Computed properties of Ba2N6BrCl (Pm)

This crystal was built from BaN3Cl (P21/m) by replacing 50% of the Cl by Br in an ordered pattern.

Structure relaxed by HSE06 in the program VASP. Relaxed separately: r2SCAN (VASP) and the machine-learned potential MACE-MPA-0.

Computing times, on virtual CPUs of a shared Intel Xeon server
Method | k-points | One run
HSE06 (VASP) | 3×3×2 | 9.3 min on 2 CPUs
r2SCAN (VASP) | 5×5×3 | 5 min on 1 CPU
LAK (VASP) | 5×5×3 | 7.1 min on 1 CPU
mBEEF (VASP) | 5×5×3 | 5.1 min on 1 CPU
RS-DDH (VASP) | 3×3×2 | 3.5 min on 4 CPUs
HSE06+BSE (VASP) | 4×5×3 | 15 min on 16 CPUs
MACE-MPA-0 | n/a | under 1 s on 1 CPU
One run is the wall time to compute the 10-atom cell from scratch, at fixed geometry with those k-points, plus any analysis of its bands, orbitals and charges, which differs between methods. One run of RS-DDH (VASP) leaves out the run for its permittivity. Semilocal runs correct the energies, forces and stresses of HSE06 (VASP) for a coarse k-mesh, and a single run's time leaves them out. The time of a method with +BSE in its name includes its semilocal bands and screening, but not the run whose gap it borrows.

The formation energy's elemental references include the Br2 molecule. Optical values are for the mean permittivity over polarisations, from direct transitions, broadened by 0.1 eV or more, and lack excitons, local fields and phonons. They have a k-mesh of their own (8×8×6), which can leave them a few per cent off. For HSE06 they come from its own bands, often on a coarser mesh. The onset of absorption is not the band gap. In tests on known crystals, it was typically 23% too low in PBEsol and 8% too low in r2SCAN, but 9% too high with the hybrid HSE06. The HSE06 k-mesh is coarse, which can put its gap about 0.1 eV off.

The crystal is monoclinic (Pm). Its primitive cell in JSON:
{"lattice_angstrom": [[5.6654, 0.0, 0.021], [0.0, 4.5484, 0.0], [-1.571, 0.0, 7.8899]], "species": ["N", "N", "N", "N", "N", "N", "Br", "Cl", "Ba", "Ba"], "fractional": [[0.141, 0.75, 0.882], [0.8583, 0.25, 0.1181], [0.3439, 0.75, 0.8662], [0.6547, 0.25, 0.132], [0.5449, 0.75, 0.853], [0.4533, 0.25, 0.1444], [0.7386, 0.75, 0.449], [0.262, 0.25, 0.5509], [0.1852, 0.75, 0.2597], [0.8181, 0.25, 0.7446]]}

Band gap (eV): HSE06 gives 5.36, r2SCAN gives 4.47
Formation energy (eV/atom): HSE06 gives −0.908, r2SCAN gives −1.059, MACE-MPA-0 gives −0.968
Volume per atom (Å³): HSE06 gives 20.35, r2SCAN gives 20.06, MACE-MPA-0 gives 20.98
Onset of strong absorption (10 per μm), in eV: HSE06 gives 5.83, r2SCAN gives 4.88

In HSE06 the gap is indirect; the conduction edge is mainly N p and Ba d. Excitons were added by the Bethe-Salpeter equation (HSE06+BSE, in VASP), on PBEsol bands moved rigidly to the gap of HSE06. In tests, such excitons' binding energies lay up to 35% above those of published calculations. The ions are held still. In a polar crystal their screening weakens the real binding, at times severalfold if it is well under 1 eV. The equation's k-mesh and limited bands can put its refractive index 5% off, or 10% near the absorption edge. HSE06's gap is often 1 to 3 eV too narrow in a wide-gap crystal, and about 1 eV in a thin film, which puts the excitons too low by as much, and an index up to 15% too high. In HSE06+BSE, the lowest direct exciton's binding energy is 2.48 eV and the mean refractive index at 589 nm is 1.95. The binding energy counts from the smallest direct gap, and that exciton is dark or weak.

At 0 K, MACE-MPA-0 finds no imaginary vibration in a supercell of 40 atoms. Its HSE06 energy of mixing from BaN3Cl and BaN3Br in the P21/m structure is +4 meV/atom.